Relaxed structures: Sb3As5O12

In Sb3As5O12, every Sb atom was replaced by P or Bi. Each began in the structure of Sb3As5O12, and the atoms and the lattice relaxed within its symmetry.

Sb3As5O12 (P1), relaxed in PBE+D3(BJ) (VASP):
20
Lattice="4.5155 0.0198 0.0165 0.0561 13.203 -0.0491 -4.0604 -0.0385 5.4696" pbc="T T T"
O 2.667 9.568 0.225
O 0.631 11.438 0.297
As 2.392 11.274 0.746
O 1.717 1.341 1.038
Sb 2.711 7.807 1.134
As -0.034 1.291 1.484
O 0.782 7.818 1.781
As 0.134 4.585 1.997
O -0.132 2.828 2.482
O 1.887 4.731 2.496
O -1.406 8.347 2.997
O 0.622 10.223 2.976
As 0.355 8.497 3.445
O -0.38 5.269 3.629
Sb 0.676 11.966 3.901
As -2.137 5.321 4.145
Sb -1.936 1.915 4.612
O -1.246 11.976 4.569
O -2.188 3.829 5.135
O -0.002 1.818 5.281

Sb3As5O12 (P1), relaxed in LDA (CP2K):
20
Lattice="4.3446 0.0235 0.062 0.0667 12.6602 -0.0539 -3.8514 -0.0434 5.3747" pbc="T T T"
O 2.579 9.13 0.142
O 0.539 10.971 0.277
As 2.3 10.805 0.734
O 1.706 1.223 1.074
Sb 2.698 7.395 1.106
As -0.043 1.175 1.492
O 0.734 7.408 1.742
As 0.173 4.424 2.014
O -0.077 2.683 2.532
O 1.928 4.549 2.525
O 0.643 9.813 2.832
O -1.386 7.966 2.938
As 0.373 8.126 3.396
O -0.269 5.1 3.662
Sb 0.756 11.527 3.816
As -2.039 5.204 4.118
Sb -1.842 1.869 4.548
O -1.198 11.517 4.463
O -2.093 3.762 5.163
O 0.117 1.757 5.253

As5P3O12 (P1), relaxed in LDA (CP2K):
20
Lattice="4.3822 -0.0021 0.0833 -0.0064 12.1606 0.0245 -3.8625 0.0111 4.9964" pbc="T T T"
O 0.489 10.481 0.143
O 2.539 8.659 0.373
O 1.604 1.073 0.822
As 2.2 10.458 0.769
P 2.468 7.294 1.235
As -0.121 1.129 1.453
O 0.896 7.201 1.655
As 0.247 4.359 1.792
O -0.024 2.665 2.338
O 1.991 4.459 2.335
O -1.429 7.744 2.672
O 0.626 9.567 2.841
As 0.285 7.788 3.301
O -0.239 5.046 3.453
P 0.52 10.94 3.701
As -1.99 4.971 3.936
O -1.053 10.984 4.108
P -1.704 1.809 4.415
O -2.028 3.377 4.837
O -0.142 1.692 4.862

Bi3As5O12 (P1), relaxed in LDA (CP2K):
20
Lattice="4.418 0.0551 0.0107 0.1641 13.0117 0.0204 -3.9818 -0.0446 5.2929" pbc="T T T"
O 2.573 9.633 0.17
O 0.584 11.497 0.505
As 2.356 11.264 0.828
Bi 2.71 7.71 1.021
O 1.895 1.29 1.109
As 0.153 1.227 1.443
O 0.656 7.543 1.776
As 0.223 4.573 1.94
O 0.004 2.808 2.402
O 1.984 4.732 2.414
O 0.542 9.931 2.842
O -1.444 8.056 3.078
As 0.325 8.271 3.42
O -0.242 5.173 3.608
Bi 0.722 11.817 3.72
As -2.011 5.296 4.069
Bi -1.839 1.884 4.318
O -1.319 12.03 4.486
O 0.249 1.644 5.029
O -2.117 3.843 5.063
